Relaxed structures: NaSbBr2Cl2

Biaxial strain was applied to NaSbBr2Cl2 in the (100) plane. Positive strain is tensile. Indices refer to the conventional cell of the ordered crystal (Pm). The atoms and the rest of the lattice relaxed, so that the only stress is the imposed one.

NaSbBr2Cl2 (Pm), unstable to distortion according to a learned potential, relaxed in PBE+D3(BJ) (Quantum ESPRESSO):
{"group": "Pm", "cell": {"a": 6.556, "b": 4.06, "c": 7.157, "beta": 111.35}, "sites": [["Br", "1a", 0.2684, 0, 0.7373], ["Br", "1b", 0.75, 0.5, 0.7358], ["Cl", "1a", 0.7471, 0, 0.2598], ["Cl", "1b", 0.2294, 0.5, 0.2619], ["Na", "1a", 0.0126, 0, 0.0131], ["Sb", "1b", 0.9925, 0.5, 0.4922]]}

NaSbBr2Cl2 (Pm), +1% biaxial strain in the (100) plane, relaxed in PBE+D3(BJ) (Quantum ESPRESSO):
{"group": "Pm", "cell": {"a": 6.515, "b": 4.101, "c": 7.229, "beta": 111.82}, "sites": [["Br", "1a", 0.2684, 0, 0.7351], ["Br", "1b", 0.7522, 0.5, 0.7357], ["Cl", "1a", 0.7466, 0, 0.2613], ["Cl", "1b", 0.2275, 0.5, 0.2625], ["Na", "1a", 0.0133, 0, 0.0136], ["Sb", "1b", 0.9919, 0.5, 0.4918]]}

NaSbBr2Cl2 (Pm), +2% biaxial strain in the (100) plane, relaxed in PBE+D3(BJ) (Quantum ESPRESSO):
{"group": "Pm", "cell": {"a": 6.472, "b": 4.141, "c": 7.3, "beta": 112.33}, "sites": [["Br", "1a", 0.2688, 0, 0.7331], ["Br", "1b", 0.7545, 0.5, 0.7355], ["Cl", "1a", 0.7457, 0, 0.2629], ["Cl", "1b", 0.2256, 0.5, 0.263], ["Na", "1a", 0.0139, 0, 0.0141], ["Sb", "1b", 0.9915, 0.5, 0.4915]]}

NaSbBr2Cl2 (Pm), +3% biaxial strain in the (100) plane, relaxed in PBE+D3(BJ) (Quantum ESPRESSO):
{"group": "Pm", "cell": {"a": 6.426, "b": 4.182, "c": 7.372, "beta": 112.79}, "sites": [["Br", "1a", 0.2693, 0, 0.7304], ["Br", "1b", 0.7574, 0.5, 0.736], ["Cl", "1a", 0.7445, 0, 0.2644], ["Cl", "1b", 0.2237, 0.5, 0.2634], ["Na", "1a", 0.0139, 0, 0.0147], ["Sb", "1b", 0.9911, 0.5, 0.4911]]}

NaSbBr2Cl2 (Pm), +3% biaxial strain in the (100) plane, other dimensions held, relaxed in PBE+D3(BJ) (Quantum ESPRESSO):
{"group": "Pm", "cell": {"a": 6.581, "b": 4.182, "c": 7.372, "beta": 111.93}, "sites": [["Br", "1a", 0.2645, 0, 0.7283], ["Br", "1b", 0.7594, 0.5, 0.7357], ["Cl", "1a", 0.753, 0, 0.2696], ["Cl", "1b", 0.2179, 0.5, 0.2605], ["Na", "1a", 0.0124, 0, 0.0136], ["Sb", "1b", 0.9928, 0.5, 0.4923]]}
